Relaxed structures: CdZnSnO4

In CdZnSnO4, a fraction x of the Sn atoms was replaced by Ge. Every composition used one cell of 14 atoms with 2 of these sites, and the atoms and the lattice relaxed.

Cd2Zn2SnGeO8 (Pmm2), relaxed in PBE (GPAW):
{"group": "Pmm2", "cell": {"a": 3.219, "b": 6.19, "c": 8.943}, "sites": [["Cd", "2h", 0.5, 0.2508, 0.0065], ["Ge", "1b", 0, 0.5, 0.2819], ["O", "1a", 0, 0, 0.495], ["O", "1a", 0, 0, 0.9529], ["O", "1b", 0, 0.5, 0.0655], ["O", "1b", 0, 0.5, 0.4853], ["O", "2h", 0.5, 0.2291, 0.7369], ["O", "2h", 0.5, 0.2906, 0.2669], ["Sn", "1a", 0, 0, 0.7164], ["Zn", "1c", 0.5, 0, 0.3772], ["Zn", "1d", 0.5, 0.5, 0.6051]]}
